Relaxed structures: Ti2N

Films of Ti2N with (10-11) faces were cut to different thicknesses. Each has the bulk's composition, and bare surfaces. The in-plane lattice was held at the bulk's, and all atoms relaxed.

The (10-11) surface of Ti2N (P-31m), 6.5 Å film, relaxed in r2SCAN:
18
Lattice="7.0149 -0.0024 0 -1.8961 4.7989 0 0 0 18.9086" pbc="T T F"
Ti 6.504 0.782 6.673
Ti 1.833 2.393 7.112
N -0.273 2.651 7.167
N 3.237 1.166 7.746
Ti 4.693 2.671 7.768
Ti -0.131 4.533 8.003
N 4.855 4.669 8.367
Ti 2.741 4.729 8.614
Ti -0.038 1.824 9.187
Ti 2.699 2.002 9.722
Ti 5.039 3.894 10.295
N 2.925 3.953 10.542
Ti 0.896 4.091 10.906
Ti 4.983 1.152 11.141
N -0.576 2.66 11.162
N 2.934 1.174 11.741
Ti 0.828 1.433 11.797
Ti 3.172 3.041 12.236

The (10-11) surface of Ti2N (P-31m), 6.5 Å film, relaxed in PBEsol:
18
Lattice="6.9659 0 0 -1.8813 4.7613 0 0 0 18.9086" pbc="T T F"
Ti 6.476 0.765 6.689
Ti 1.806 2.386 7.126
N -0.27 2.634 7.194
N 3.213 1.167 7.76
Ti 4.671 2.659 7.769
Ti -0.133 4.503 8.012
N 4.814 4.635 8.398
Ti 2.72 4.691 8.615
Ti -0.04 1.807 9.186
Ti 2.684 1.99 9.722
Ti 5.008 3.868 10.294
N 2.915 3.924 10.51
Ti 0.896 4.055 10.897
Ti 4.939 1.138 11.14
N -0.569 2.63 11.148
N 2.914 1.163 11.715
Ti 0.838 1.411 11.783
Ti 3.134 3.032 12.22

The (10-11) surface of Ti2N (P-31m), 6.5 Å film, relaxed in r2SCAN+D3(BJ):
18
Lattice="6.9798 -0.0024 0 -1.8867 4.775 0 0 0 18.9086" pbc="T T F"
Ti 6.468 0.773 6.669
Ti 1.826 2.388 7.105
N -0.272 2.641 7.164
N 3.224 1.16 7.743
Ti 4.67 2.661 7.761
Ti -0.129 4.515 8.005
N 4.828 4.649 8.369
Ti 2.725 4.702 8.618
Ti -0.039 1.819 9.186
Ti 2.687 1.988 9.722
Ti 5.016 3.877 10.29
N 2.913 3.93 10.54
Ti 0.891 4.067 10.904
Ti 4.958 1.143 11.148
N -0.577 2.646 11.166
N 2.92 1.165 11.745
Ti 0.822 1.418 11.803
Ti 3.16 3.031 12.24

The (10-11) surface of Ti2N (P-31m), 9.7 Å film, relaxed in r2SCAN:
27
Lattice="7.0149 -0.0024 0 -1.8961 4.7989 0 0 0 22.1414" pbc="T T F"
Ti 6.537 0.813 6.653
Ti 1.828 2.434 7.132
N -0.26 2.689 7.142
N 3.247 1.213 7.748
Ti 4.709 2.694 7.676
Ti -0.122 4.567 8.017
N 4.856 4.674 8.344
Ti 2.753 4.76 8.585
Ti -0.103 1.812 9.194
Ti 2.733 2.018 9.74
Ti 5.011 3.838 10.221
N 2.938 3.929 10.528
Ti 0.878 4.061 10.832
N -0.564 2.551 11.071
Ti 5.008 1.039 11.309
N 2.949 1.171 11.613
Ti 0.875 1.262 11.92
Ti 3.153 3.082 12.402
Ti -1.025 3.291 12.947
Ti 3.133 0.34 13.556
N 1.031 0.426 13.797
Ti 6.008 0.533 14.124
N 2.64 3.887 14.393
Ti 1.177 2.406 14.466
N -0.869 2.413 15
Ti 4.059 2.666 15.01
Ti -0.65 4.287 15.488

The (10-11) surface of Ti2N (P-31m), 9.7 Å film, relaxed in PBEsol:
27
Lattice="6.9659 0 0 -1.8813 4.7613 0 0 0 22.1414" pbc="T T F"
Ti 6.496 0.802 6.68
Ti 1.796 2.425 7.156
N -0.262 2.675 7.19
Ti 4.678 2.686 7.689
N 3.22 1.212 7.771
Ti -0.132 4.54 8.039
N 4.81 4.64 8.384
Ti 2.726 4.721 8.606
Ti -0.101 1.798 9.202
Ti 2.72 1.997 9.75
Ti 4.973 3.814 10.235
N 2.92 3.899 10.528
Ti 0.879 4.027 10.834
N -0.559 2.531 11.071
Ti 4.968 1.036 11.307
N 2.927 1.164 11.614
Ti 0.874 1.249 11.906
Ti 3.127 3.065 12.391
Ti -1.018 3.264 12.94
Ti 3.121 0.342 13.536
N 1.038 0.423 13.757
Ti 5.979 0.523 14.103
N 2.627 3.851 14.371
Ti 1.169 2.377 14.452
N -0.857 2.388 14.952
Ti 4.051 2.637 14.985
Ti -0.649 4.26 15.461

The (10-11) surface of Ti2N (P-31m), 9.7 Å film, relaxed in r2SCAN+D3(BJ):
27
Lattice="6.9798 -0.0024 0 -1.8867 4.775 0 0 0 22.1414" pbc="T T F"
Ti 6.498 0.801 6.655
Ti 1.819 2.422 7.129
N -0.26 2.675 7.145
N 3.233 1.203 7.749
Ti 4.684 2.68 7.681
Ti -0.121 4.544 8.027
N 4.829 4.65 8.353
Ti 2.738 4.732 8.597
Ti -0.099 1.804 9.197
Ti 2.717 2.004 9.739
Ti 4.989 3.82 10.227
N 2.924 3.907 10.531
Ti 0.873 4.04 10.832
N -0.561 2.538 11.071
Ti 4.985 1.034 11.309
N 2.933 1.167 11.611
Ti 0.869 1.254 11.915
Ti 3.14 3.07 12.402
Ti -1.023 3.273 12.944
Ti 3.119 0.342 13.545
N 1.028 0.424 13.789
Ti 5.978 0.53 14.115
N 2.624 3.872 14.393
Ti 1.173 2.394 14.46
N -0.863 2.402 14.996
Ti 4.038 2.652 15.013
Ti -0.641 4.273 15.486
